Relaxed structures: TaIrSi

One point defect at a time was put into TaIrSi: Ir-on-Si antisite; Ta-on-Ir antisite; C interstitial. The perfect cell has 24 atoms. Its lattice was held, and the atoms relaxed.

A neutral Ir-on-Si antisite in TaIrSi (Pnma), 24-atom cell, relaxed in r2SCAN:
24
Lattice="-6.3973 -3.7797 0 6.3973 -3.7797 0 0 3.7797 7.2787" pbc="T T T"
Ir -2.319 -2.835 0.344
Ir 4.134 -2.835 0.484
Si -4.702 -2.835 0.9
Si 1.723 -2.835 0.904
Ta -0.181 -4.64 1.27
Ta -0.181 -1.03 1.27
Ta 3.067 -0.979 2.364
Ta -3.33 -0.911 2.364
Ir -1.603 -2.835 2.738
Si 4.983 -2.835 2.725
Ir 0.959 0.945 3.139
Ir 0.956 -2.835 3.199
Ir -0.893 -4.779 4.183
Ir -0.893 -0.89 4.183
Si -4.895 -0.965 4.54
Si 1.502 -0.925 4.54
Ta -3.007 -2.835 4.871
Ta 3.364 -2.835 4.862
Ta 0.152 -2.835 6.049
Ta 0.149 0.945 6.072
Si -1.731 -0.956 6.386
Si 4.666 -0.933 6.386
Ir -4.157 -0.958 6.785
Ir 2.241 -0.931 6.785

A neutral Ir-on-Si antisite in TaIrSi (Pnma), 24-atom cell, relaxed in PBEsol:
24
Lattice="-6.3663 -3.7766 0 6.3663 -3.7766 0 0 3.7766 7.2575" pbc="T T T"
Ir -2.308 -2.832 0.347
Ir 4.119 -2.832 0.47
Si -4.688 -2.832 0.901
Si 1.713 -2.832 0.902
Ta -0.183 -4.633 1.274
Ta -0.183 -1.032 1.274
Ta 3.051 -0.98 2.355
Ta -3.315 -0.908 2.355
Ir -1.595 -2.832 2.729
Si 4.953 -2.832 2.71
Ir 0.953 0.944 3.139
Ir 0.947 -2.832 3.194
Ir -0.892 -4.775 4.159
Ir -0.892 -0.89 4.159
Si -4.866 -0.964 4.53
Si 1.5 -0.925 4.53
Ta 3.348 -2.832 4.85
Ta -2.99 -2.832 4.862
Ta 0.154 -2.832 6.027
Ta 0.151 0.944 6.05
Si -1.717 -0.953 6.365
Si 4.649 -0.935 6.365
Ir -4.137 -0.956 6.773
Ir 2.229 -0.933 6.773

A neutral Ta-on-Ir antisite in TaIrSi (Pnma), 24-atom cell, relaxed in r2SCAN:
24
Lattice="-6.3973 -3.7797 0 6.3973 -3.7797 0 0 3.7797 7.2787" pbc="T T T"
Ta -2.257 -2.835 0.419
Ir 4.14 -2.835 0.488
Si -4.789 -2.835 0.941
Si 1.773 -2.835 0.937
Ta -0.205 -4.652 1.252
Ta -0.205 -1.017 1.252
Ta -3.327 -1.038 2.42
Ta 3.071 -0.852 2.42
Si 4.93 -2.835 2.71
Si -1.427 -2.835 2.797
Ir 0.99 -2.835 3.191
Ir 0.924 0.945 3.192
Ir -0.921 -4.737 4.094
Ir -0.921 -0.933 4.094
Si 1.49 -0.953 4.553
Si -4.907 -0.937 4.553
Ta -3.086 -2.835 4.888
Ta 3.409 -2.835 4.856
Ta 0.199 -2.835 6.016
Ta 0.086 0.945 6.001
Si -1.719 -1.034 6.305
Si 4.678 -0.855 6.305
Ir -4.161 -0.941 6.83
Ir 2.236 -0.948 6.83

A neutral Ta-on-Ir antisite in TaIrSi (Pnma), 24-atom cell, relaxed in PBEsol:
24
Lattice="-6.3663 -3.7766 0 6.3663 -3.7766 0 0 3.7766 7.2575" pbc="T T T"
Ta -2.253 -2.832 0.42
Ir 4.125 -2.832 0.476
Si -4.777 -2.832 0.936
Si 1.761 -2.832 0.934
Ta -0.203 -4.646 1.252
Ta -0.203 -1.019 1.252
Ta -3.316 -1.034 2.406
Ta 3.05 -0.854 2.406
Si 4.9 -2.832 2.697
Si -1.43 -2.832 2.79
Ir 0.986 -2.832 3.187
Ir 0.922 0.944 3.19
Ir -0.917 -4.734 4.074
Ir -0.917 -0.931 4.074
Si 1.489 -0.951 4.542
Si -4.877 -0.938 4.542
Ta 3.393 -2.832 4.843
Ta -3.066 -2.832 4.885
Ta 0.196 -2.832 5.991
Ta 0.092 0.944 5.985
Si -1.705 -1.025 6.287
Si 4.661 -0.864 6.287
Ir -4.139 -0.939 6.817
Ir 2.227 -0.949 6.817

A neutral C interstitial in TaIrSi (Pnma), 24-atom cell, relaxed in r2SCAN:
25
Lattice="-6.3973 -3.7797 0 6.3973 -3.7797 0 0 3.7797 7.2787" pbc="T T T"
Ir -2.266 -2.834 0.444
Ir 4.131 -2.836 0.444
Si -4.664 -2.833 0.895
Si 1.734 -2.836 0.895
Ta -0.119 -4.725 1.216
Ta -0.129 -0.945 1.23
Ta -3.361 -0.945 2.365
Ta 3.042 -0.945 2.401
Si 4.927 -2.86 2.68
Si -1.47 -2.81 2.68
Ir 0.933 -2.836 3.167
Ir 0.933 0.946 3.167
Ir -0.96 -4.725 4.091
Ir -0.951 -0.945 4.107
Si -4.947 -0.945 4.526
Si 1.369 -0.945 4.534
C 3.374 -0.945 4.716
Ta 3.379 -2.981 4.833
Ta -3.019 -2.688 4.833
Ta 0.167 -2.854 6.048
Ta 0.167 0.964 6.048
Si -1.662 -0.945 6.402
Si 4.719 -0.945 6.408
Ir 2.262 -0.945 6.747
Ir -4.116 -0.945 6.785

A neutral C interstitial in TaIrSi (Pnma), 24-atom cell, relaxed in PBEsol:
25
Lattice="-6.3663 -3.7766 0 6.3663 -3.7766 0 0 3.7766 7.2575" pbc="T T T"
Ir -2.254 -2.832 0.438
Ir 4.113 -2.833 0.438
Si -4.647 -2.828 0.892
Si 1.72 -2.837 0.892
Ta -0.119 -4.721 1.215
Ta -0.128 -0.944 1.237
Ta -3.35 -0.944 2.352
Ta 3.022 -0.944 2.397
Si 4.898 -2.855 2.67
Si -1.469 -2.809 2.67
Ir 0.927 -2.838 3.164
Ir 0.927 0.949 3.164
Ir -0.967 -4.721 4.079
Ir -0.952 -0.944 4.083
Si -4.92 -0.944 4.519
Si 1.365 -0.944 4.516
C 3.364 -0.944 4.698
Ta 3.362 -2.982 4.828
Ta -3.005 -2.683 4.828
Ta 0.17 -2.845 6.023
Ta 0.17 0.957 6.023
Si -1.649 -0.944 6.38
Si 4.714 -0.944 6.396
Ir 2.265 -0.944 6.719
Ir -4.099 -0.944 6.777
